Relaxed structures: Ba2Mn2As2O

In Ba2Mn2As2O, one O atom in 4 was replaced by F, S or Cl. All runs used one cell of 28 atoms, in which the atoms and the lattice relaxed.

F substituting for O in Ba2Mn2As2O (C2/m), 1 in 4, spin-polarized, relaxed in r2SCAN:
28
Lattice="0 -8.4141 0 3.9926 -4.207 -6.3873 8.1268 -4.207 6.3814" pbc="T T T"
Ba 3.415 -10.56 -4.458
Ba 3.415 -6.268 -4.458
Ba 6.597 -12.621 -1.915
Ba 6.636 -8.414 -1.904
As 9.424 -14.739 -1.734
As 9.424 -10.503 -1.734
As 3.366 -8.414 -1.737
As 3.36 -4.207 -1.738
Mn 9.864 -12.621 -0.493
Mn 4.078 -10.502 -0.441
Mn 10.137 -8.414 -0.438
Mn 4.078 -6.327 -0.441
O 6.059 -10.504 0
O 6.059 -6.325 0
O 0 0 -0.001
Mn 8.042 -10.501 0.436
Mn 1.983 -8.414 0.431
Mn 8.042 -6.327 0.436
Mn 2.255 -4.207 0.488
As 8.76 -12.621 1.733
As 8.756 -8.414 1.732
As 2.693 -6.325 1.729
As 2.693 -2.089 1.729
Ba 5.484 -8.414 1.896
Ba 5.523 -4.207 1.908
Ba 8.705 -10.56 4.452
Ba 8.705 -6.269 4.452
F 8.126 -8.414 6.38

F substituting for O in Ba2Mn2As2O (C2/m), 1 in 4, spin-polarized, relaxed in PBEsol:
28
Lattice="0 -8.171 0 3.9115 -4.0855 -6.2954 7.8524 -4.0855 6.2214" pbc="T T T"
O 3.911 -4.085 -6.294
Ba 3.345 -10.231 -4.414
Ba 3.345 -6.111 -4.414
Ba 6.416 -12.256 -1.911
Ba 6.441 -8.171 -1.915
As 9.126 -14.333 -1.727
As 9.126 -10.18 -1.727
As 3.248 -8.171 -1.7
As 3.273 -4.085 -1.713
Mn 9.513 -12.256 -0.522
Mn 3.948 -10.193 -0.437
Mn 9.834 -8.171 -0.448
Mn 3.948 -6.149 -0.437
O 5.882 -10.191 -0.037
O 5.882 -6.151 -0.037
Mn 7.817 -10.193 0.362
Mn 1.93 -8.171 0.375
Mn 7.817 -6.149 0.362
Mn 2.252 -4.085 0.448
As 8.491 -12.256 1.639
As 8.515 -8.171 1.626
As 2.638 -6.162 1.653
As 2.638 -2.009 1.653
Ba 5.323 -8.171 1.84
Ba 5.349 -4.085 1.837
Ba 8.42 -10.23 4.34
Ba 8.42 -6.112 4.34
F 7.852 -8.171 6.22

S substituting for O in Ba2Mn2As2O (C2/m), 1 in 4, spin-polarized, relaxed in r2SCAN:
{"group": "C2/m", "cell": {"a": 15.204, "b": 8.462, "c": 12.216, "beta": 121.77}, "sites": [["As", "4i", 0.1321, 0.5, 0.3023], ["As", "4i", 0.1349, 0, 0.3109], ["As", "8j", 0.1358, 0.2447, 0.8146], ["Ba", "4i", 0.1479, 0.5, 0.0486], ["Ba", "4i", 0.1494, 0, 0.0512], ["Ba", "8j", 0.1549, 0.2378, 0.5543], ["Mn", "4i", 0.0329, 0, 0.6856], ["Mn", "4i", 0.0389, 0.5, 0.7129], ["Mn", "8j", 0.033, 0.2464, 0.1841], ["O", "2c", 0, 0, 0.5], ["O", "4g", 0, 0.2448, 0], ["S", "2d", 0, 0.5, 0.5]]}

S substituting for O in Ba2Mn2As2O (C2/m), 1 in 4, spin-polarized, relaxed in PBEsol:
{"group": "C2/m", "cell": {"a": 14.971, "b": 8.217, "c": 11.775, "beta": 121.84}, "sites": [["As", "4i", 0.1295, 0.5, 0.8057], ["As", "4i", 0.1307, 0, 0.8092], ["As", "8j", 0.1333, 0.2461, 0.314], ["Ba", "4i", 0.1483, 0.5, 0.5501], ["Ba", "4i", 0.1497, 0, 0.5518], ["Ba", "8j", 0.1557, 0.2378, 0.0545], ["Mn", "4i", 0.0313, 0, 0.1852], ["Mn", "4i", 0.0364, 0.5, 0.2091], ["Mn", "8j", 0.0301, 0.248, 0.6839], ["O", "2a", 0, 0, 0], ["O", "4h", 0, 0.2477, 0.5], ["S", "2b", 0, 0.5, 0]]}

Cl substituting for O in Ba2Mn2As2O (C2/m), 1 in 4, spin-polarized, relaxed in r2SCAN:
28
Lattice="0 -8.4728 0 4.0167 -4.2364 -6.4345 8.2127 -4.2364 6.4513" pbc="T T T"
Ba 3.45 -10.728 -4.402
Ba 3.45 -6.217 -4.402
Ba 6.66 -12.709 -1.915
Ba 6.684 -8.473 -1.913
As 9.484 -14.875 -1.742
As 9.484 -10.544 -1.742
As 3.388 -8.473 -1.746
As 3.44 -4.236 -1.7
Mn 9.804 -12.709 -0.535
Mn 4.127 -10.551 -0.423
Mn 10.233 -8.473 -0.415
Mn 4.127 -6.394 -0.423
O 6.115 -10.537 0.008
O 6.115 -6.409 0.008
Cl 0 -4.236 0
O 0 0 -0.001
Mn 8.102 -10.551 0.44
Mn 1.997 -8.473 0.432
Mn 8.102 -6.395 0.44
Mn 2.426 -4.236 0.552
As 8.789 -12.709 1.716
As 8.842 -8.473 1.763
As 2.746 -6.402 1.758
As 2.746 -2.071 1.758
Ba 5.545 -8.473 1.93
Ba 5.569 -4.236 1.934
Ba 8.779 -10.729 4.419
Ba 8.779 -6.217 4.419

Cl substituting for O in Ba2Mn2As2O (C2/m), 1 in 4, spin-polarized, relaxed in PBEsol:
28
Lattice="0 -8.2299 0 3.9206 -4.1149 -6.354 7.886 -4.1149 6.2894" pbc="T T T"
Ba 3.356 -10.401 -4.354
Ba 3.356 -6.059 -4.354
Ba 6.447 -12.345 -1.915
Ba 6.459 -8.23 -1.933
As 9.145 -14.454 -1.748
As 9.145 -10.236 -1.748
As 3.266 -8.23 -1.693
As 3.299 -4.115 -1.673
Mn 9.481 -12.345 -0.565
Mn 3.966 -10.257 -0.413
Mn 9.874 -8.23 -0.446
Mn 3.966 -6.203 -0.413
O 5.903 -10.253 -0.032
O 5.903 -6.207 -0.032
Cl 0 -4.115 0
O 0 0 0.001
Mn 7.841 -10.257 0.349
Mn 7.841 -6.203 0.349
Mn 1.933 -8.23 0.382
Mn 2.326 -4.115 0.501
As 8.507 -12.345 1.608
As 8.54 -8.23 1.629
As 2.661 -6.224 1.683
As 2.661 -2.006 1.683
Ba 5.348 -8.23 1.868
Ba 5.36 -4.115 1.85
Ba 8.451 -10.401 4.289
Ba 8.451 -6.059 4.289
